Relaxed structures: WTi2VC4

In WTi2VC4, one W atom in 4 was replaced by Fe or Zr. All runs used one cell of 32 atoms, in which the atoms and the lattice relaxed.

WTi2VC4 (R-3m), relaxed in r2SCAN+rVV10:
{"group": "R-3m", "cell": {"a": 3.018, "c": 29.802}, "sites": [["C", "6c", 0, 0, 0.1272], ["C", "6c", 0, 0, 0.376], ["Ti", "6c", 0, 0, 0.2478], ["V", "3b", 0, 0, 0.5], ["W", "3a", 0, 0, 0]]}

WTi2VC4 (R-3m), relaxed in HSE06:
{"group": "R-3m", "cell": {"a": 3.003, "c": 29.687}, "sites": [["C", "6c", 0, 0, 0.1274], ["C", "6c", 0, 0, 0.3763], ["Ti", "6c", 0, 0, 0.2477], ["V", "3b", 0, 0, 0.5], ["W", "3a", 0, 0, 0]]}

Fe substituting for W in WTi2VC4 (R-3m), 1 in 4, relaxed in r2SCAN:
{"group": "R-3m", "cell": {"a": 6.019, "c": 29.725}, "sites": [["C", "6c", 0, 0, 0.1268], ["C", "6c", 0, 0, 0.3759], ["C", "18h", 0.0004, 0.5002, 0.8731], ["C", "18h", 0.0029, 0.5014, 0.6251], ["Fe", "3a", 0, 0, 0], ["Ti", "6c", 0, 0, 0.2462], ["Ti", "18h", 0.001, 0.5005, 0.7513], ["V", "3b", 0, 0, 0.5], ["V", "9d", 0, 0.5, 0.5], ["W", "9e", 0, 0.5, 0]]}

Fe substituting for W in WTi2VC4 (R-3m), 1 in 4, relaxed in PBEsol:
{"group": "R-3m", "cell": {"a": 5.977, "c": 29.536}, "sites": [["C", "6c", 0, 0, 0.127], ["C", "6c", 0, 0, 0.3762], ["C", "18h", 0.0007, 0.5003, 0.873], ["C", "18h", 0.005, 0.5025, 0.625], ["Fe", "3a", 0, 0, 0], ["Ti", "6c", 0, 0, 0.2465], ["Ti", "18h", 0.0005, 0.5002, 0.7516], ["V", "3b", 0, 0, 0.5], ["V", "9d", 0, 0.5, 0.5], ["W", "9e", 0, 0.5, 0]]}

Fe substituting for W in WTi2VC4 (R-3m), 1 in 4, relaxed in r2SCAN+rVV10:
{"group": "R-3m", "cell": {"a": 6.01, "c": 29.676}, "sites": [["C", "6c", 0, 0, 0.1268], ["C", "6c", 0, 0, 0.376], ["C", "18h", 0.0004, 0.5002, 0.8731], ["C", "18h", 0.0031, 0.5016, 0.6251], ["Fe", "3a", 0, 0, 0], ["Ti", "6c", 0, 0, 0.2462], ["Ti", "18h", 0.0009, 0.5005, 0.7513], ["V", "3b", 0, 0, 0.5], ["V", "9d", 0, 0.5, 0.5], ["W", "9e", 0, 0.5, 0]]}

Fe substituting for W in WTi2VC4 (R-3m), 1 in 4, relaxed in HSE06:
{"group": "R-3m", "cell": {"a": 5.984, "c": 29.541}, "sites": [["C", "6c", 0, 0, 0.127], ["C", "6c", 0, 0, 0.3762], ["C", "18h", 0.0001, 0.5, 0.8729], ["C", "18h", 0.0012, 0.5006, 0.6247], ["Fe", "3a", 0, 0, 0], ["Ti", "6c", 0, 0, 0.246], ["Ti", "18h", 0.0009, 0.5005, 0.7513], ["V", "3b", 0, 0, 0.5], ["V", "9d", 0, 0.5, 0.5], ["W", "9e", 0, 0.5, 0]]}

Zr substituting for W in WTi2VC4 (R-3m), 1 in 4, relaxed in r2SCAN:
{"group": "R-3m", "cell": {"a": 6.093, "c": 29.86}, "sites": [["C", "6c", 0, 0, 0.1275], ["C", "6c", 0, 0, 0.3758], ["C", "18h", 0.0008, 0.5004, 0.1275], ["C", "18h", 0.01, 0.505, 0.377], ["Ti", "6c", 0, 0, 0.2467], ["Ti", "18h", 0.0007, 0.5004, 0.2475], ["V", "3b", 0, 0, 0.5], ["V", "9d", 0, 0.5, 0.5], ["W", "9e", 0, 0.5, 0], ["Zr", "3a", 0, 0, 0]]}

Zr substituting for W in WTi2VC4 (R-3m), 1 in 4, relaxed in PBEsol:
{"group": "R-3m", "cell": {"a": 6.051, "c": 29.646}, "sites": [["C", "6c", 0, 0, 0.1276], ["C", "6c", 0, 0, 0.3761], ["C", "18h", 0.0008, 0.5004, 0.1276], ["C", "18h", 0.0097, 0.5048, 0.3772], ["Ti", "6c", 0, 0, 0.2465], ["Ti", "18h", 0.0007, 0.5003, 0.2475], ["V", "3b", 0, 0, 0.5], ["V", "9d", 0, 0.5, 0.5], ["W", "9e", 0, 0.5, 0], ["Zr", "3a", 0, 0, 0]]}

Zr substituting for W in WTi2VC4 (R-3m), 1 in 4, relaxed in r2SCAN+rVV10:
{"group": "R-3m", "cell": {"a": 6.083, "c": 29.811}, "sites": [["C", "6c", 0, 0, 0.1275], ["C", "6c", 0, 0, 0.3759], ["C", "18h", 0.0008, 0.5004, 0.1275], ["C", "18h", 0.0099, 0.505, 0.377], ["Ti", "6c", 0, 0, 0.2467], ["Ti", "18h", 0.0007, 0.5004, 0.2475], ["V", "3b", 0, 0, 0.5], ["V", "9d", 0, 0.5, 0.5], ["W", "9e", 0, 0.5, 0], ["Zr", "3a", 0, 0, 0]]}

Zr substituting for W in WTi2VC4 (R-3m), 1 in 4, relaxed in HSE06:
{"group": "R-3m", "cell": {"a": 6.053, "c": 29.682}, "sites": [["C", "6c", 0, 0, 0.1277], ["C", "6c", 0, 0, 0.3762], ["C", "18h", 0.0008, 0.5004, 0.1277], ["C", "18h", 0.0096, 0.5048, 0.3772], ["Ti", "6c", 0, 0, 0.2465], ["Ti", "18h", 0.0007, 0.5004, 0.2475], ["V", "3b", 0, 0, 0.5], ["V", "9d", 0, 0.5, 0.5], ["W", "9e", 0, 0.5, 0], ["Zr", "3a", 0, 0, 0]]}
